Relaxed structures: Mn3Co3Ni2

Biaxial strain was applied to Mn3Co3Ni2 in the (100) plane. Positive strain is tensile. Indices refer to the conventional cell of the ordered crystal (Immm). The atoms and the rest of the lattice relaxed, so that the only stress is the imposed one.

Mn3Co3Ni2 (Immm), +1% biaxial strain in the (100) plane, spin-polarized, relaxed in PBEsol:
{"group": "Immm", "cell": {"a": 2.88, "b": 3.906, "c": 15.558}, "sites": [["Co", "2c", 0, 0, 0.5], ["Co", "4j", 0, 0.5, 0.3749], ["Mn", "2a", 0, 0, 0], ["Mn", "4j", 0, 0.5, 0.127], ["Ni", "4i", 0, 0, 0.2508]]}

Mn3Co3Ni2 (Immm), +2% biaxial strain in the (100) plane, spin-polarized, relaxed in PBEsol:
{"group": "Immm", "cell": {"a": 2.84, "b": 3.945, "c": 15.712}, "sites": [["Co", "2c", 0, 0, 0.5], ["Co", "4j", 0, 0.5, 0.3749], ["Mn", "2a", 0, 0, 0], ["Mn", "4j", 0, 0.5, 0.1265], ["Ni", "4i", 0, 0, 0.2509]]}

Mn3Co3Ni2 (Immm), +3% biaxial strain in the (100) plane, spin-polarized, relaxed in PBEsol:
{"group": "Immm", "cell": {"a": 2.802, "b": 3.984, "c": 15.866}, "sites": [["Co", "2c", 0, 0, 0.5], ["Co", "4j", 0, 0.5, 0.375], ["Mn", "2a", 0, 0, 0], ["Mn", "4j", 0, 0.5, 0.126], ["Ni", "4i", 0, 0, 0.2509]]}

Mn3Co3Ni2 (Immm), +3% biaxial strain in the (100) plane, other dimensions held, spin-polarized, relaxed in PBEsol:
{"group": "Immm", "cell": {"a": 2.922, "b": 3.984, "c": 15.866}, "sites": [["Co", "2c", 0, 0, 0.5], ["Co", "4j", 0, 0.5, 0.3743], ["Mn", "2a", 0, 0, 0], ["Mn", "4j", 0, 0.5, 0.1262], ["Ni", "4i", 0, 0, 0.2507]]}
